Relaxed structures: Ti3Hf2C2N3

One point defect at a time was put into Ti3Hf2C2N3: C vacancy; H interstitial. The perfect cell has 40 atoms. Its lattice was held, and the atoms relaxed.

A neutral C vacancy in Ti3Hf2C2N3 (R-3m), 40-atom cell, relaxed in r2SCAN:
{"group": "R3m", "cell": {"a": 6.234, "c": 38.012}, "sites": [["C", "3a", 0, 0, 0.1025], ["C", "9b", 0, 0.5, 0.1025], ["C", "9b", 0.0013, 0.5007, 0.8974], ["Hf", "3a", 0, 0, 0.4009], ["Hf", "3a", 0, 0, 0.5986], ["Hf", "9b", 0.1667, 0.3334, 0.7345], ["Hf", "9b", 0.1686, 0.3372, 0.9336], ["N", "3a", 0, 0, 0.3009], ["N", "3a", 0, 0, 0.5007], ["N", "3a", 0, 0, 0.6984], ["N", "9b", 0.0005, 0.5002, 0.6983], ["N", "9b", 0.002, 0.501, 0.302], ["N", "9b", 0.0032, 0.5016, 0.5005], ["Ti", "3a", 0, 0, 0.1997], ["Ti", "3a", 0, 0, 0.8018], ["Ti", "3a", 0, 0, 0.9996], ["Ti", "9b", 0.0023, 0.5012, 0.8012], ["Ti", "9b", 0.0156, 0.5078, 0.1972], ["Ti", "9b", 0.168, 0.3361, 0.3326]]}

A neutral C vacancy in Ti3Hf2C2N3 (R-3m), 40-atom cell, relaxed in PBEsol:
{"group": "R3m", "cell": {"a": 6.193, "c": 37.757}, "sites": [["C", "3a", 0, 0, 0.8973], ["C", "9b", 0.1667, 0.3333, 0.2306], ["C", "9b", 0.1672, 0.3344, 0.4361], ["Hf", "3a", 0, 0, 0.4013], ["Hf", "3a", 0, 0, 0.5991], ["Hf", "9b", 0.0001, 0.5001, 0.5989], ["Hf", "9b", 0.0041, 0.5021, 0.3997], ["N", "3a", 0, 0, 0.3018], ["N", "3a", 0, 0, 0.4993], ["N", "3a", 0, 0, 0.6991], ["N", "9b", 0.1669, 0.3337, 0.6351], ["N", "9b", 0.1673, 0.3347, 0.0313], ["N", "9b", 0.1681, 0.3363, 0.8328], ["Ti", "3a", 0, 0, 0.0003], ["Ti", "3a", 0, 0, 0.1981], ["Ti", "3a", 0, 0, 0.8006], ["Ti", "9b", 0.0021, 0.5011, 0.0007], ["Ti", "9b", 0.1677, 0.3355, 0.532], ["Ti", "9b", 0.1743, 0.3487, 0.1362]]}

A neutral H interstitial in Ti3Hf2C2N3 (R-3m), 40-atom cell, relaxed in r2SCAN:
41
Lattice="6.2339 0 0 3.117 5.3987 0 -3.117 -1.7996 12.6706" pbc="T T T"
Ti 3.104 0.036 0.035
Ti 6.219 0.038 0.025
Ti 4.663 2.733 0.025
Ti 7.789 2.742 0.036
N 1.546 0.936 1.233
N 4.661 0.935 1.234
N 3.104 3.635 1.235
N 6.221 3.637 1.233
Hf 3.102 1.833 2.594
Hf 6.218 1.835 2.593
Hf 4.658 4.533 2.589
Hf 7.776 4.535 2.594
C -0.018 0.031 3.919
C 3.098 0.033 3.917
C 1.541 2.733 3.918
C 4.656 2.734 3.919
Ti 1.545 0.92 5.123
Ti 4.656 0.933 5.148
Ti 3.099 3.633 5.129
Ti 6.207 3.643 5.123
N 6.205 1.827 6.344
N 1.536 -0.869 6.357
N 4.649 -0.871 6.353
N 3.09 1.828 6.353
Ti 1.462 2.688 7.46
Ti -0.026 0.049 7.578
Ti 3.09 0.028 7.593
Ti 4.667 2.718 7.578
C 1.543 0.929 8.795
C 4.662 0.936 8.802
C 6.214 3.637 8.795
C 3.151 3.662 8.797
H 2.19 3.108 9.053
Hf 0 1.844 10.131
Hf 1.554 -0.859 10.159
Hf -1.589 -0.82 10.189
Hf 3.133 1.799 10.189
N -0.007 0.042 11.507
N 3.111 0.041 11.511
N 1.552 2.74 11.508
N 4.67 2.739 11.507

A neutral H interstitial in Ti3Hf2C2N3 (R-3m), 40-atom cell, relaxed in PBEsol:
41
Lattice="6.193 0 0 3.0965 5.3633 0 -3.0965 -1.7878 12.5858" pbc="T T T"
Ti 3.084 0.037 0.034
Ti 6.179 0.038 0.026
Ti 4.633 2.715 0.026
Ti 7.738 2.724 0.036
N 1.537 0.93 1.22
N 4.631 0.93 1.221
N 3.084 3.612 1.221
N 6.181 3.613 1.22
Hf 3.083 1.822 2.574
Hf 6.178 1.823 2.573
Hf 4.629 4.504 2.569
Hf 7.726 4.506 2.574
C -0.017 0.032 3.901
C 3.078 0.033 3.899
C 1.532 2.716 3.9
C 4.626 2.717 3.901
Ti 1.534 0.916 5.095
Ti 4.626 0.927 5.117
Ti 3.08 3.609 5.1
Ti 6.167 3.618 5.095
N 1.527 -0.863 6.314
N 4.62 -0.863 6.308
N 3.073 1.817 6.308
N 6.165 1.815 6.299
Ti 1.462 2.676 7.408
Ti -0.025 0.048 7.52
Ti 3.072 0.03 7.533
Ti 4.636 2.702 7.52
C 1.535 0.925 8.727
C 4.633 0.931 8.734
C 3.122 3.634 8.728
C 6.176 3.614 8.727
H 2.143 3.069 9.008
Hf 1.542 -0.854 10.091
Hf -1.577 -0.815 10.122
Hf 0 1.832 10.067
Hf 3.113 1.789 10.122
N -0.006 0.043 11.435
N 3.089 0.039 11.441
N 1.542 2.722 11.436
N 4.641 2.721 11.435
